Relaxed structures: Ti7C3N4

The amount of Zr in Ti7C3N4 was varied, by putting it in place of one Ti atom (site 2 of 4) in cells of 42 and 14 atoms. In each cell the atoms and the lattice relaxed.

Ti7C3N4 (R-3m), relaxed in PBEsol:
{"group": "R-3m", "cell": {"a": 2.999, "c": 51.475}, "sites": [["C", "3b", 0, 0, 0.5], ["C", "6c", 0, 0, 0.0712], ["N", "6c", 0, 0, 0.2144], ["N", "6c", 0, 0, 0.3565], ["Ti", "3a", 0, 0, 0], ["Ti", "6c", 0, 0, 0.1429], ["Ti", "6c", 0, 0, 0.2859], ["Ti", "6c", 0, 0, 0.4281]]}

Ti7C3N4 (R-3m), relaxed in r2SCAN+D3(BJ):
{"group": "R-3m", "cell": {"a": 3.007, "c": 51.637}, "sites": [["C", "3b", 0, 0, 0.5], ["C", "6c", 0, 0, 0.0712], ["N", "6c", 0, 0, 0.2145], ["N", "6c", 0, 0, 0.3564], ["Ti", "3a", 0, 0, 0], ["Ti", "6c", 0, 0, 0.143], ["Ti", "6c", 0, 0, 0.2858], ["Ti", "6c", 0, 0, 0.428]]}

Ti7C3N4 (R-3m), relaxed in HSE03:
{"group": "R-3m", "cell": {"a": 3.004, "c": 51.569}, "sites": [["C", "3b", 0, 0, 0.5], ["C", "6c", 0, 0, 0.0712], ["N", "6c", 0, 0, 0.2145], ["N", "6c", 0, 0, 0.3564], ["Ti", "3a", 0, 0, 0], ["Ti", "6c", 0, 0, 0.143], ["Ti", "6c", 0, 0, 0.2858], ["Ti", "6c", 0, 0, 0.4279]]}

Ti7C3N4 (R-3m), relaxed in HSE06:
{"group": "R-3m", "cell": {"a": 3.003, "c": 51.543}, "sites": [["C", "3b", 0, 0, 0.5], ["C", "6c", 0, 0, 0.0712], ["N", "6c", 0, 0, 0.2145], ["N", "6c", 0, 0, 0.3564], ["Ti", "3a", 0, 0, 0], ["Ti", "6c", 0, 0, 0.1431], ["Ti", "6c", 0, 0, 0.2858], ["Ti", "6c", 0, 0, 0.4279]]}

Zr substituting for Ti (site 2 of 4) in Ti7C3N4 (R-3m), 4.76% Zr, relaxed in r2SCAN:
42
Lattice="-4.5509 -2.6274 -0.0002 0 -5.2549 -0.0001 1.5176 0.8762 17.378" pbc="T T T"
Ti -3.058 -5.241 0.054
Ti -1.517 -2.656 0.054
Ti -4.526 -2.613 0.055
N -3.034 -3.503 1.243
N 0 -3.504 1.243
N -1.517 -0.876 1.236
Ti -1.517 -4.375 2.504
Ti -3.038 -1.754 2.505
Ti 0.003 -1.754 2.504
C -3.034 -5.255 3.731
C -1.517 -2.627 3.732
C 0 0 3.732
Ti -3.034 -3.504 4.946
Ti 0 -3.503 4.946
Ti -1.517 -0.876 4.939
N -1.517 -4.378 6.196
N -3.035 -1.752 6.197
N 0.001 -1.752 6.197
Ti -3.033 -5.255 7.449
Ti -1.517 -2.627 7.45
Ti -0.001 0 7.448
C -3.034 -3.503 8.671
C 0 -3.503 8.671
C -1.516 -0.875 8.67
Ti -1.515 -4.38 9.893
Ti -3.034 -1.752 9.893
Ti 0 -1.75 9.893
N -3.033 -5.255 11.146
N -1.516 -2.627 11.146
N 0 0 11.14
Ti -3.035 -3.501 12.396
Ti 0.001 -3.505 12.397
Ti -1.514 -0.874 12.397
C -1.556 -4.356 13.613
C 0.001 -1.797 13.613
C -2.993 -1.728 13.612
Ti -3.033 -5.254 14.869
Ti -1.516 -2.627 14.869
Zr 0.001 0.001 14.935
N -2.989 -3.528 16.227
N 0.001 -3.452 16.227
N -1.56 -0.901 16.227

Zr substituting for Ti (site 2 of 4) in Ti7C3N4 (R-3m), 4.76% Zr, relaxed in PBEsol:
42
Lattice="-4.5193 -2.6092 0.0003 -0.0002 -5.2182 0.0002 1.5055 0.8692 17.2472" pbc="T T T"
Ti -3.031 -5.209 0.054
Ti -4.501 -2.599 0.054
Ti -1.507 -2.629 0.053
N -3.013 -3.479 1.239
N 0 -3.479 1.238
N -1.506 -0.87 1.234
Ti -1.507 -4.346 2.481
Ti -3.016 -1.741 2.482
Ti 0.002 -1.741 2.481
C -3.013 -5.219 3.705
C -1.507 -2.609 3.704
C -0.001 0 3.704
Ti -3.013 -3.479 4.915
Ti -0.001 -3.479 4.915
Ti -1.507 -0.87 4.91
N -1.507 -4.349 6.151
N -3.014 -1.74 6.151
N 0 -1.74 6.15
Ti -3.013 -5.219 7.389
Ti -1.507 -2.609 7.389
Ti -0.001 -0.001 7.388
C -3.014 -3.479 8.606
C -0.001 -3.479 8.606
C -1.506 -0.87 8.605
Ti -1.506 -4.349 9.823
Ti -3.013 -1.74 9.823
Ti 0 -1.739 9.823
N -3.013 -5.219 11.062
N -1.507 -2.609 11.062
N -0.001 0 11.056
Ti -3.017 -3.477 12.297
Ti -0.001 -3.483 12.296
Ti -1.503 -0.868 12.297
C -1.547 -4.326 13.509
C -0.001 -1.786 13.508
C -2.973 -1.717 13.508
Ti -3.013 -5.219 14.768
Ti -1.507 -2.609 14.768
Zr 0 0 14.822
N -2.969 -3.505 16.102
N -0.001 -3.428 16.102
N -1.552 -0.896 16.102

Zr substituting for Ti (site 2 of 4) in Ti7C3N4 (R-3m), 4.76% Zr, relaxed in r2SCAN+D3(BJ):
42
Lattice="-4.5315 -2.6162 -0.0002 0 -5.2324 -0.0001 1.5111 0.8724 17.3039" pbc="T T T"
Ti -3.043 -5.22 0.054
Ti -4.509 -2.603 0.055
Ti -1.511 -2.642 0.054
N -3.021 -3.488 1.239
N 0 -3.489 1.239
N -1.51 -0.872 1.232
Ti -1.511 -4.356 2.493
Ti -3.025 -1.747 2.493
Ti 0.003 -1.747 2.493
C -3.021 -5.233 3.716
C -1.511 -2.616 3.716
C 0 0 3.716
Ti -3.021 -3.489 4.925
Ti 0 -3.488 4.925
Ti -1.511 -0.872 4.919
N -1.51 -4.36 6.17
N -3.022 -1.744 6.17
N 0 -1.744 6.17
Ti -3.02 -5.233 7.417
Ti -1.51 -2.616 7.417
Ti -0.001 0 7.416
C -3.021 -3.488 8.634
C 0 -3.488 8.634
C -1.51 -0.872 8.633
Ti -1.509 -4.361 9.851
Ti -3.021 -1.744 9.851
Ti 0 -1.743 9.851
N -3.02 -5.232 11.098
N -1.51 -2.616 11.098
N 0 0 11.092
Ti -3.023 -3.486 12.342
Ti 0.001 -3.491 12.342
Ti -1.507 -0.87 12.343
C -1.55 -4.337 13.554
C 0.001 -1.79 13.554
C -2.98 -1.721 13.553
Ti -3.02 -5.232 14.809
Ti -1.509 -2.615 14.809
Zr 0.001 0.001 14.871
N -2.976 -3.513 16.158
N 0.001 -3.437 16.158
N -1.554 -0.897 16.158

Zr substituting for Ti (site 2 of 4) in Ti7C3N4 (R-3m), 4.76% Zr, relaxed in HSE03:
42
Lattice="-4.5276 -2.614 -0.0006 0 -5.228 -0.0003 1.5109 0.8723 17.2847" pbc="T T T"
Ti -3.049 -5.211 0.054
Ti -4.496 -2.596 0.055
Ti -1.51 -2.649 0.054
N -3.019 -3.485 1.238
N 0 -3.486 1.239
N -1.509 -0.871 1.225
Ti -1.51 -4.347 2.486
Ti -3.028 -1.748 2.487
Ti 0.008 -1.748 2.487
C -3.018 -5.228 3.712
C -1.509 -2.614 3.712
C 0 0 3.713
Ti -3.019 -3.486 4.916
Ti 0 -3.485 4.916
Ti -1.509 -0.871 4.905
N -1.509 -4.355 6.161
N -3.019 -1.743 6.162
N 0.002 -1.743 6.162
Ti -3.017 -5.228 7.41
Ti -1.508 -2.613 7.411
Ti 0 0 7.41
C -3.018 -3.485 8.624
C 0 -3.485 8.624
C -1.508 -0.871 8.623
Ti -1.507 -4.357 9.838
Ti -3.018 -1.742 9.838
Ti 0.001 -1.741 9.838
N -3.017 -5.227 11.086
N -1.508 -2.613 11.086
N 0.001 0.001 11.082
Ti -3.02 -3.482 12.334
Ti 0.002 -3.488 12.334
Ti -1.504 -0.868 12.334
C -1.549 -4.332 13.538
C 0.001 -1.789 13.539
C -2.975 -1.718 13.538
Ti -3.016 -5.227 14.789
Ti -1.507 -2.612 14.789
Zr 0.002 0.001 14.863
N -2.968 -3.512 16.141
N 0.002 -3.428 16.141
N -1.556 -0.899 16.141

Zr substituting for Ti (site 2 of 4) in Ti7C3N4 (R-3m), 4.76% Zr, relaxed in HSE06:
42
Lattice="-4.5254 -2.6127 -0.0006 -0.0002 -5.2252 -0.0003 1.5101 0.8718 17.2748" pbc="T T T"
Ti -3.052 -5.206 0.056
Ti -1.509 -2.652 0.056
Ti -4.49 -2.592 0.057
N -3.018 -3.483 1.238
N 0 -3.484 1.238
N -1.508 -0.871 1.222
Ti -1.509 -4.341 2.483
Ti -3.029 -1.749 2.484
Ti 0.011 -1.749 2.483
C -3.017 -5.225 3.71
C -1.508 -2.613 3.71
C 0 0 3.711
Ti -3.017 -3.484 4.912
Ti -0.001 -3.484 4.912
Ti -1.509 -0.871 4.898
N -1.508 -4.352 6.157
N -3.018 -1.743 6.158
N 0.002 -1.742 6.157
Ti -3.015 -5.225 7.407
Ti -1.508 -2.611 7.407
Ti -0.001 0 7.406
C -3.016 -3.484 8.619
C 0 -3.483 8.619
C -1.507 -0.87 8.618
Ti -1.507 -4.355 9.831
Ti -3.017 -1.742 9.832
Ti 0.001 -1.74 9.832
N -3.016 -5.225 11.08
N -1.507 -2.612 11.08
N 0.001 0 11.077
Ti -3.019 -3.48 12.328
Ti 0.002 -3.487 12.329
Ti -1.503 -0.868 12.329
C -1.548 -4.33 13.531
C 0.001 -1.788 13.531
C -2.974 -1.717 13.531
Ti -3.015 -5.224 14.779
Ti -1.507 -2.611 14.779
Zr 0.002 0.001 14.857
N -2.965 -3.511 16.132
N 0.002 -3.425 16.133
N -1.557 -0.899 16.132

Zr substituting for Ti (site 2 of 4) in Ti7C3N4 (R-3m), 14.3% Zr, relaxed in r2SCAN:
14
Lattice="1.5299 2.6499 0 -1.5299 2.6499 0 0 -1.7666 17.52" pbc="T T T"
Ti 0 0 0.13
N 0 1.767 1.314
Ti 0 3.533 2.575
C 0 0 3.793
Ti 0 1.767 5.003
N 0 3.533 6.248
Ti 0 0 7.492
C 0 1.767 8.71
Ti 0 3.533 9.928
N 0 0 11.169
Ti 0 1.767 12.424
C 0 3.533 13.614
Zr 0 0 15.019
N 0 1.767 16.461

Zr substituting for Ti (site 2 of 4) in Ti7C3N4 (R-3m), 14.3% Zr, relaxed in PBEsol:
14
Lattice="1.5192 2.6312 0 -1.5192 2.6312 0 0 -1.7542 17.3866" pbc="T T T"
Ti 0 0 0.131
N 0 1.754 1.312
Ti 0 3.508 2.551
C 0 0 3.765
Ti 0 1.754 4.971
N 0 3.508 6.201
Ti 0 0 7.43
C 0 1.754 8.643
Ti 0 3.508 9.856
N 0 0 11.082
Ti 0 1.754 12.32
C 0 3.508 13.507
Zr 0 0 14.909
N 0 1.754 16.337

Zr substituting for Ti (site 2 of 4) in Ti7C3N4 (R-3m), 14.3% Zr, relaxed in r2SCAN+D3(BJ):
14
Lattice="1.5234 2.6387 0 -1.5234 2.6387 0 0 -1.7591 17.4483" pbc="T T T"
Ti 0 0 0.131
N 0 1.759 1.311
Ti 0 3.518 2.564
C 0 0 3.778
Ti 0 1.759 4.984
N 0 3.518 6.222
Ti 0 0 7.46
C 0 1.759 8.674
Ti 0 3.518 9.887
N 0 0 11.121
Ti 0 1.759 12.37
C 0 3.518 13.556
Zr 0 0 14.958
N 0 1.759 16.396

Zr substituting for Ti (site 2 of 4) in Ti7C3N4 (R-3m), 14.3% Zr, relaxed in HSE03:
14
Lattice="1.5218 2.6358 0 -1.5218 2.6358 0 0 -1.7572 17.4327" pbc="T T T"
Ti 0 0 0.127
N 0 1.757 1.307
Ti 0 3.514 2.56
C 0 0 3.774
Ti 0 1.757 4.972
N 0 3.514 6.216
Ti 0 0 7.454
C 0 1.757 8.666
Ti 0 3.514 9.877
N 0 0 11.111
Ti 0 1.757 12.368
C 0 3.514 13.541
Zr 0 0 14.949
N 0 1.757 16.389

Zr substituting for Ti (site 2 of 4) in Ti7C3N4 (R-3m), 14.3% Zr, relaxed in HSE06:
14
Lattice="1.5208 2.6342 0 -1.5208 2.6342 0 0 -1.7561 17.4254" pbc="T T T"
Ti 0 0 0.127
N 0 1.756 1.306
Ti 0 3.512 2.558
C 0 0 3.773
Ti 0 1.756 4.969
N 0 3.512 6.213
Ti 0 0 7.451
C 0 1.756 8.662
Ti 0 3.512 9.872
N 0 0 11.107
Ti 0 1.756 12.364
C 0 3.512 13.535
Zr 0 0 14.944
N 0 1.756 16.384
